Computed properties of Mo6GaSi (Pm-3)

This crystal was modelled from Mo6AlSi (Pm-3) by replacing Al by Ga.

How was it computed?
The geometry is from r2SCAN (our DFT code, 500 eV cutoff) under symmetry constraints. Values from the hybrid HSE06 (our DFT code) and PBEsol (our DFT code) follow a separate relaxation.

Computing times, on virtual CPUs of a shared AMD EPYC server
Method | k-points | One run
r2SCAN (our DFT code) | 8×8×8 | 31 s on 1 CPU
PBEsol (our DFT code) | 8×8×8 | 18 s on 1 CPU
TPSS (VASP) | 8×8×8 | not given
HSE03 (our DFT code) | 7×7×7 | 36 s on 6 CPUs
HSE06 (our DFT code) | 7×7×7 | 35 s on 6 CPUs
PBEsol+DMFT (w2dynamics) | 10×10×10 | not given
One run is the wall time to compute the 8-atom cell from scratch, at fixed geometry with those k-points, plus any analysis of its bands, orbitals and charges, which differs between methods. DMFT's k-points and times are for primitive cells, which can have fewer atoms, and one run covers its bands and all the iterations of its loop.

The resistivity is only the part that phonons cause in a perfect, ordered crystal, by the Boltzmann equation with harmonic phonons and no thermal expansion. In tests, half of 74 compounds measured 1.1 to 2 times r2SCAN's value, or 1.2 to 2.1 times PBEsol's, in part from their defects. A quarter measured more, carbides often several times as much, and a few about a third less than was computed. HSE06 tends to make a metal's bands too wide and its moments too large, so a GGA is often nearer to measurement. The density of states is a broadened average over interpolated bands, and can be 20% or more from the value at the Fermi level itself.

What does the calculation predict?
Property | Method and value
Formation energy (eV/atom) | r2SCAN gives −0.263, HSE06 gives −0.265, PBEsol gives −0.288
Volume per atom (Å³) | r2SCAN gives 14.81, HSE06 gives 14.60, PBEsol gives 14.58
Resistivity from phonons at 300 K (mean over directions), in μΩ cm | r2SCAN gives 18.1, PBEsol gives 17.5
Bulk modulus (GPa) | PBEsol gives 258
Density of states at E_F (states/eV per atom) | r2SCAN gives 0.48, HSE06 gives 0.36, PBEsol gives 0.49

It has no band gap in r2SCAN, and the states at the Fermi level are mainly Mo d. It has none in HSE03 or HSE06 either. Dynamical mean-field theory (PBEsol+DMFT in w2dynamics; U = 3.2 eV and J = 0.53 eV on Mo d) describes the paramagnet at 600 K. Such results depend on U and J. The paramagnet is a Fermi liquid. It has a mass enhancement of 1.1 and no large unscreened d moment.

What is known of its stability?
At 0 K, r2SCAN finds no imaginary vibration in a supercell of 216 atoms.

Where are the atoms?
The crystal is cubic (Pm-3). Its primitive cell in extended XYZ format, in Å:
8
Lattice="4.9115 0 0 0 4.9115 0 0 0 4.9115" pbc="T T T"
Ga 0 0 0
Si 2.456 2.456 2.456
Mo 1.239 0 2.456
Mo 3.672 0 2.456
Mo 2.456 1.239 0
Mo 2.456 3.672 0
Mo 0 2.456 1.239
Mo 0 2.456 3.672